Relaxed structures: AlAs

Hydrostatic pressure was applied to AlAs. The atoms and the lattice relaxed at each pressure.

AlAs (F-43m), at 1 GPa, relaxed in PBEsol (VASP):
{"group": "F-43m", "cell": {"a": 5.656}, "sites": [["Al", "4a", 0, 0, 0], ["As", "4d", 0.25, 0.25, 0.75]]}

AlAs (F-43m), at 1 GPa, relaxed in PBE (Quantum ESPRESSO):
{"group": "F-43m", "cell": {"a": 5.698}, "sites": [["Al", "4a", 0, 0, 0], ["As", "4d", 0.25, 0.25, 0.75]]}

AlAs (F-43m), at 2 GPa, relaxed in PBEsol (VASP):
{"group": "F-43m", "cell": {"a": 5.632}, "sites": [["Al", "4a", 0, 0, 0], ["As", "4d", 0.25, 0.25, 0.75]]}

AlAs (F-43m), at 3 GPa, relaxed in PBEsol (VASP):
{"group": "F-43m", "cell": {"a": 5.609}, "sites": [["Al", "4a", 0, 0, 0], ["As", "4d", 0.25, 0.25, 0.75]]}

AlAs (F-43m), at 3 GPa, relaxed in PBE (Quantum ESPRESSO):
{"group": "F-43m", "cell": {"a": 5.649}, "sites": [["Al", "4a", 0, 0, 0], ["As", "4d", 0.25, 0.25, 0.75]]}
